Monoclinic Au2As2SeS from first principles

This crystal was modelled from AuAsS (Pca21) by replacing 50% of the S by Se in an ordered pattern.

Method
HSE06+D3: hybrid DFT (VASP), gave the structure
r2SCAN+D3(BJ): meta-GGA DFT (VASP), relaxed for itself
rev-vdW-DF2: plane-wave DFT (Quantum ESPRESSO), relaxed for itself
optB88-vdW: plane-wave DFT (VASP), at the HSE06+D3 geometry

Computing times, on virtual CPUs of a shared Intel Xeon server
Method | k-points | One run
HSE06+D3 (VASP) | 2×2×2 | not given
rev-vdW-DF2 (Quantum ESPRESSO) | 4×5×5 | 3 min on 8 CPUs
r2SCAN+D3(BJ) (VASP) | 4×5×5 | not given
optB88-vdW (VASP) | 4×5×5 | not given
One run is the wall time to compute the 12-atom cell from scratch, at fixed geometry with those k-points, plus any analysis of its bands, orbitals and charges, which differs between methods. Semilocal runs correct the energies, forces and stresses of HSE06+D3 (VASP) for a coarse k-mesh, and a single run's time leaves them out.

The formation energy's elemental references include the S8 molecule. HSE06+D3 (VASP): In tests on layered crystals, this functional mostly had a layer's own lattice within 1%, but put the layers 2 to 3% too far apart. The HSE06+D3 k-mesh is coarse, which can put its gap about 0.1 eV off.

Structure
The crystal is monoclinic (Pc). Its primitive cell in extended XYZ format, in Å:
12
Lattice="8.1382 0 0.0859 0 5.8717 0 0.0686 0 5.6924" pbc="T T T"
Se 0.85 2.132 5.097
Se 4.919 3.74 5.14
S 7.503 3.785 2.335
S 3.434 2.086 2.292
As 0.791 5.102 3.403
As 7.308 0.825 0.672
As 3.239 5.047 0.629
As 4.86 0.77 3.446
Au 0.005 4.458 0.007
Au 8.128 1.495 2.907
Au 4.059 4.377 2.864
Au 4.074 1.414 0.05

Properties
Property | Method and value
Band gap (eV) | HSE06+D3 gives 0.90, r2SCAN+D3(BJ) gives 0.52, rev-vdW-DF2 gives 0.18, optB88-vdW gives 0.40
Formation energy (eV/atom) | r2SCAN+D3(BJ) gives −0.118, rev-vdW-DF2 gives −0.076
Volume per atom (Å³) | HSE06+D3 gives 22.66, r2SCAN+D3(BJ) gives 22.56, rev-vdW-DF2 gives 22.81

In HSE06+D3 the gap is indirect.